Relaxed structures: InN

In InN, one In atom in 24 was replaced by Cr or Ru. All runs used one cell of 48 atoms, in which the atoms and the lattice relaxed.

InN (P63mc), relaxed in vdW-DF3-opt1 (Quantum ESPRESSO):
{"group": "P6_3mc", "cell": {"a": 3.549, "c": 5.75}, "sites": [["In", "2b", "1/3", "2/3", 0.5015], ["N", "2b", "1/3", "2/3", 0.1235]]}

InN (P63mc), relaxed in HSE12 (our DFT code):
{"group": "P6_3mc", "cell": {"a": 3.529, "c": 5.687}, "sites": [["In", "2b", "1/3", "2/3", 0.5023], ["N", "2b", "1/3", "2/3", 0.1227]]}

Cr substituting for In in InN (P63mc), 1 in 24, spin-polarized, relaxed in r2SCAN (our DFT code):
{"group": "R3", "cell": {"a": 12.237, "c": 17.127}, "sites": [["Cr", "3a", 0, 0, 0.8329], ["In", "3a", 0, 0, 0.1665], ["In", "3a", 0, 0, 0.4977], ["In", "9b", 0, 0.3324, 0.333], ["In", "9b", 0, 0.8326, 0.3327], ["In", "9b", 0, 0.8345, 0.9971], ["In", "9b", 0.0001, 0.8361, 0.6674], ["In", "9b", 0.0002, 0.5011, 0.833], ["In", "9b", 0.0029, 0.5005, 0.4988], ["In", "9b", 0.1675, 0.3365, 0.5006], ["N", "3a", 0, 0, 0.2928], ["N", "3a", 0, 0, 0.6236], ["N", "3a", 0, 0, 0.9442], ["N", "9b", 0.0003, 0.5002, 0.6248], ["N", "9b", 0.0009, 0.334, 0.126], ["N", "9b", 0.0011, 0.5007, 0.2938], ["N", "9b", 0.0023, 0.8322, 0.4591], ["N", "9b", 0.1474, 0.1471, 0.7973], ["N", "9b", 0.1665, 0.8316, 0.2933], ["N", "9b", 0.1671, 0.6687, 0.7906]]}

Cr substituting for In in InN (P63mc), 1 in 24, spin-polarized, relaxed in PBEsol (our DFT code):
{"group": "R3", "cell": {"a": 12.198, "c": 17.098}, "sites": [["Cr", "3a", 0, 0, 0.8328], ["In", "3a", 0, 0, 0.1667], ["In", "3a", 0, 0, 0.4978], ["In", "9b", 0.0001, 0.8348, 0.9972], ["In", "9b", 0.0001, 0.8361, 0.6676], ["In", "9b", 0.0002, 0.501, 0.8331], ["In", "9b", 0.0009, 0.3342, 0.9997], ["In", "9b", 0.0031, 0.5007, 0.4988], ["In", "9b", 0.1659, 0.6667, 0.9994], ["In", "9b", 0.1678, 0.3367, 0.5007], ["N", "3a", 0, 0, 0.2928], ["N", "3a", 0, 0, 0.6234], ["N", "3a", 0, 0, 0.9431], ["N", "9b", 0.0004, 0.5002, 0.6247], ["N", "9b", 0.0008, 0.334, 0.1259], ["N", "9b", 0.0011, 0.5007, 0.2938], ["N", "9b", 0.0023, 0.8321, 0.4589], ["N", "9b", 0.1462, 0.1459, 0.7975], ["N", "9b", 0.1665, 0.8316, 0.2932], ["N", "9b", 0.167, 0.6687, 0.7906]]}

Cr substituting for In in InN (P63mc), 1 in 24, spin-polarized, relaxed in r2SCAN+rVV10 (our DFT code):
{"group": "R3", "cell": {"a": 12.203, "c": 17.077}, "sites": [["Cr", "3a", 0, 0, 0.9996], ["In", "3a", 0, 0, 0.3333], ["In", "3a", 0, 0, 0.6643], ["In", "9b", 0.0001, 0.8347, 0.1638], ["In", "9b", 0.0001, 0.8361, 0.8341], ["In", "9b", 0.0003, 0.5011, 0.9997], ["In", "9b", 0.001, 0.3343, 0.1663], ["In", "9b", 0.003, 0.5007, 0.6653], ["In", "9b", 0.1659, 0.6667, 0.166], ["In", "9b", 0.1677, 0.3366, 0.6672], ["N", "3a", 0, 0, 0.1109], ["N", "3a", 0, 0, 0.4595], ["N", "3a", 0, 0, 0.7902], ["N", "9b", 0.0004, 0.5002, 0.7914], ["N", "9b", 0.0008, 0.334, 0.2927], ["N", "9b", 0.0011, 0.5007, 0.4605], ["N", "9b", 0.0023, 0.8321, 0.6257], ["N", "9b", 0.1475, 0.1471, 0.964], ["N", "9b", 0.1665, 0.8316, 0.46], ["N", "9b", 0.1671, 0.6687, 0.9573]]}

Cr substituting for In in InN (P63mc), 1 in 24, spin-polarized, relaxed in HSE06 (our DFT code):
{"group": "R3", "cell": {"a": 12.205, "c": 17.071}, "sites": [["Cr", "3a", 0, 0, 0.8329], ["In", "3a", 0, 0, 0.1664], ["In", "3a", 0, 0, 0.4977], ["In", "9b", 0, 0.8362, 0.6672], ["In", "9b", 0, 0.8343, 0.997], ["In", "9b", 0, 0.8326, 0.3327], ["In", "9b", 0.0001, 0.3325, 0.333], ["In", "9b", 0.0002, 0.5013, 0.833], ["In", "9b", 0.0029, 0.5002, 0.4988], ["In", "9b", 0.1671, 0.3364, 0.5007], ["N", "3a", 0, 0, 0.2927], ["N", "3a", 0, 0, 0.6236], ["N", "3a", 0, 0, 0.9444], ["N", "9b", 0.0003, 0.5001, 0.6248], ["N", "9b", 0.001, 0.3339, 0.126], ["N", "9b", 0.0012, 0.5007, 0.2939], ["N", "9b", 0.0025, 0.8322, 0.4591], ["N", "9b", 0.1476, 0.1473, 0.7974], ["N", "9b", 0.1666, 0.8316, 0.2933], ["N", "9b", 0.1671, 0.6689, 0.7905]]}

Cr substituting for In in InN (P63mc), 1 in 24, spin-polarized, relaxed in HSE12 (our DFT code):
{"group": "R3", "cell": {"a": 12.176, "c": 17.025}, "sites": [["Cr", "3a", 0, 0, 0.9996], ["In", "3a", 0, 0, 0.333], ["In", "3a", 0, 0, 0.6643], ["In", "9b", 0, 0.8326, 0.4993], ["In", "9b", 0, 0.8342, 0.1636], ["In", "9b", 0, 0.8362, 0.8339], ["In", "9b", 0.0001, 0.3324, 0.4996], ["In", "9b", 0.0002, 0.5013, 0.9996], ["In", "9b", 0.0028, 0.5002, 0.6655], ["In", "9b", 0.1671, 0.3364, 0.6673], ["N", "3a", 0, 0, 0.1112], ["N", "3a", 0, 0, 0.4593], ["N", "3a", 0, 0, 0.7903], ["N", "9b", 0.0004, 0.5001, 0.7915], ["N", "9b", 0.001, 0.3339, 0.2927], ["N", "9b", 0.0012, 0.5007, 0.4606], ["N", "9b", 0.0025, 0.8321, 0.6258], ["N", "9b", 0.1477, 0.1474, 0.964], ["N", "9b", 0.1666, 0.8316, 0.46], ["N", "9b", 0.1671, 0.6689, 0.9572]]}

Ru substituting for In in InN (P63mc), 1 in 24, relaxed in r2SCAN (our DFT code):
{"group": "R3", "cell": {"a": 12.265, "c": 17.161}, "sites": [["In", "3a", 0, 0, 0.3331], ["In", "3a", 0, 0, 0.6647], ["In", "9b", 0, 0.3326, 0.5], ["In", "9b", 0.0001, 0.8339, 0.1641], ["In", "9b", 0.0001, 0.8331, 0.4995], ["In", "9b", 0.0005, 0.501, 0.9996], ["In", "9b", 0.0008, 0.4993, 0.6661], ["In", "9b", 0.1651, 0.1648, 0.8329], ["In", "9b", 0.1664, 0.3345, 0.6674], ["N", "3a", 0, 0, 0.1132], ["N", "3a", 0, 0, 0.4593], ["N", "3a", 0, 0, 0.7907], ["N", "9b", 0.0006, 0.3338, 0.2929], ["N", "9b", 0.001, 0.5003, 0.4603], ["N", "9b", 0.0015, 0.8323, 0.6258], ["N", "9b", 0.1524, 0.1521, 0.9627], ["N", "9b", 0.1665, 0.8324, 0.4597], ["N", "9b", 0.1666, 0.3336, 0.1254], ["N", "9b", 0.167, 0.668, 0.9575], ["Ru", "3a", 0, 0, 0.9972]]}

Ru substituting for In in InN (P63mc), 1 in 24, relaxed in PBEsol (our DFT code):
{"group": "R3", "cell": {"a": 12.229, "c": 17.134}, "sites": [["In", "3a", 0, 0, 0.3333], ["In", "3a", 0, 0, 0.6647], ["In", "9b", 0.0001, 0.833, 0.4995], ["In", "9b", 0.0001, 0.8342, 0.1641], ["In", "9b", 0.0005, 0.5009, 0.9997], ["In", "9b", 0.0007, 0.334, 0.1668], ["In", "9b", 0.0007, 0.4994, 0.6662], ["In", "9b", 0.1651, 0.1648, 0.8329], ["In", "9b", 0.1666, 0.3344, 0.6676], ["N", "3a", 0, 0, 0.1116], ["N", "3a", 0, 0, 0.4593], ["N", "3a", 0, 0, 0.7905], ["N", "9b", 0.0001, 0.3328, 0.6263], ["N", "9b", 0.001, 0.5003, 0.4604], ["N", "9b", 0.0013, 0.8322, 0.6257], ["N", "9b", 0.1512, 0.1509, 0.9629], ["N", "9b", 0.1665, 0.8324, 0.4597], ["N", "9b", 0.1666, 0.3336, 0.1254], ["N", "9b", 0.167, 0.6679, 0.9574], ["Ru", "3a", 0, 0, 0.9967]]}

Ru substituting for In in InN (P63mc), 1 in 24, relaxed in vdW-DF3-opt1 (Quantum ESPRESSO):
{"group": "R3", "cell": {"a": 12.273, "c": 17.227}, "sites": [["In", "3a", 0, 0, "1/3"], ["In", "3a", 0, 0, 0.6648], ["In", "9b", 0.0001, 0.833, 0.4996], ["In", "9b", 0.0002, 0.8342, 0.1642], ["In", "9b", 0.0004, 0.5009, 0.9998], ["In", "9b", 0.0007, 0.4994, 0.6663], ["In", "9b", 0.0007, 0.3341, 0.1669], ["In", "9b", 0.1651, 0.1648, 0.8331], ["In", "9b", 0.1665, 0.3344, 0.6677], ["N", "3a", 0, 0, 0.1117], ["N", "3a", 0, 0, 0.4592], ["N", "3a", 0, 0, 0.7905], ["N", "9b", 0.0006, 0.3339, 0.2928], ["N", "9b", 0.001, 0.5003, 0.4603], ["N", "9b", 0.0014, 0.8323, 0.6256], ["N", "9b", 0.1514, 0.1512, 0.9628], ["N", "9b", 0.1665, 0.8324, 0.4596], ["N", "9b", 0.1666, 0.3336, 0.1253], ["N", "9b", 0.167, 0.6679, 0.9573], ["Ru", "3a", 0, 0, 0.9966]]}

Ru substituting for In in InN (P63mc), 1 in 24, relaxed in r2SCAN+rVV10 (our DFT code):
{"group": "R3", "cell": {"a": 12.231, "c": 17.109}, "sites": [["In", "3a", 0, 0, 0.3332], ["In", "3a", 0, 0, 0.6647], ["In", "9b", 0.0001, 0.833, 0.4995], ["In", "9b", 0.0001, 0.8341, 0.1641], ["In", "9b", 0.0005, 0.5009, 0.9996], ["In", "9b", 0.0007, 0.4995, 0.6661], ["In", "9b", 0.0008, 0.3341, 0.1666], ["In", "9b", 0.1652, 0.1649, 0.8329], ["In", "9b", 0.1665, 0.3345, 0.6674], ["N", "3a", 0, 0, 0.1132], ["N", "3a", 0, 0, 0.4594], ["N", "3a", 0, 0, 0.7908], ["N", "9b", 0.0005, 0.3338, 0.2929], ["N", "9b", 0.0009, 0.5003, 0.4604], ["N", "9b", 0.0014, 0.8323, 0.6258], ["N", "9b", 0.1526, 0.1524, 0.9627], ["N", "9b", 0.1665, 0.8324, 0.4597], ["N", "9b", 0.1666, 0.3335, 0.1254], ["N", "9b", 0.167, 0.668, 0.9575], ["Ru", "3a", 0, 0, 0.997]]}

Ru substituting for In in InN (P63mc), 1 in 24, relaxed in HSE06 (our DFT code):
{"group": "R3", "cell": {"a": 12.232, "c": 17.104}, "sites": [["In", "3a", 0, 0, 0.333], ["In", "3a", 0, 0, 0.6647], ["In", "9b", 0.0001, 0.3326, 0.4999], ["In", "9b", 0.0001, 0.8338, 0.164], ["In", "9b", 0.0001, 0.833, 0.4995], ["In", "9b", 0.0004, 0.5012, 0.9996], ["In", "9b", 0.0008, 0.4991, 0.6661], ["In", "9b", 0.1649, 0.1647, 0.8328], ["In", "9b", 0.166, 0.3345, 0.6674], ["N", "3a", 0, 0, 0.1136], ["N", "3a", 0, 0, 0.4593], ["N", "3a", 0, 0, 0.7908], ["N", "9b", 0.0008, 0.3338, 0.2929], ["N", "9b", 0.001, 0.5004, 0.4604], ["N", "9b", 0.0018, 0.8323, 0.6259], ["N", "9b", 0.1524, 0.1522, 0.9628], ["N", "9b", 0.1665, 0.8323, 0.4598], ["N", "9b", 0.1666, 0.3335, 0.1253], ["N", "9b", 0.167, 0.6682, 0.9574], ["Ru", "3a", 0, 0, 0.9973]]}
